Relaxed structures: Sc3InN

In Sc3InN, one In atom in 8 was replaced by Li or W. All runs used one cell of 40 atoms, in which the atoms and the lattice relaxed.

Li substituting for In in Sc3InN (Pm-3m), 1 in 8, relaxed in r2SCAN (VASP):
{"group": "Pm-3m", "cell": {"a": 8.93}, "sites": [["In", "1b", 0.5, 0.5, 0.5], ["In", "3c", 0, 0.5, 0.5], ["In", "3d", 0, 0, 0.5], ["Li", "1a", 0, 0, 0], ["N", "8g", 0.2498, 0.2498, 0.2498], ["Sc", "12i", 0, 0.249, 0.249], ["Sc", "12j", 0.25, 0.25, 0.5]]}

Li substituting for In in Sc3InN (Pm-3m), 1 in 8, relaxed in PBEsol (VASP):
{"group": "Pm-3m", "cell": {"a": 8.845}, "sites": [["In", "1b", 0.5, 0.5, 0.5], ["In", "3c", 0, 0.5, 0.5], ["In", "3d", 0, 0, 0.5], ["Li", "1a", 0, 0, 0], ["N", "8g", 0.2497, 0.2497, 0.2497], ["Sc", "12i", 0, 0.2493, 0.2493], ["Sc", "12j", 0.25, 0.25, 0.5]]}

W substituting for In in Sc3InN (Pm-3m), 1 in 8, relaxed in r2SCAN (VASP):
{"group": "Pm-3m", "cell": {"a": 8.934}, "sites": [["In", "1b", 0.5, 0.5, 0.5], ["In", "3c", 0, 0.5, 0.5], ["In", "3d", 0, 0, 0.5], ["N", "8g", 0.2518, 0.2518, 0.2518], ["Sc", "12i", 0, 0.2403, 0.2403], ["Sc", "12j", 0.2491, 0.2491, 0.5], ["W", "1a", 0, 0, 0]]}

W substituting for In in Sc3InN (Pm-3m), 1 in 8, relaxed in PBEsol (VASP):
{"group": "Pm-3m", "cell": {"a": 8.845}, "sites": [["In", "1b", 0.5, 0.5, 0.5], ["In", "3c", 0, 0.5, 0.5], ["In", "3d", 0, 0, 0.5], ["N", "8g", 0.2516, 0.2516, 0.2516], ["Sc", "12i", 0, 0.2412, 0.2412], ["Sc", "12j", 0.2493, 0.2493, 0.5], ["W", "1a", 0, 0, 0]]}
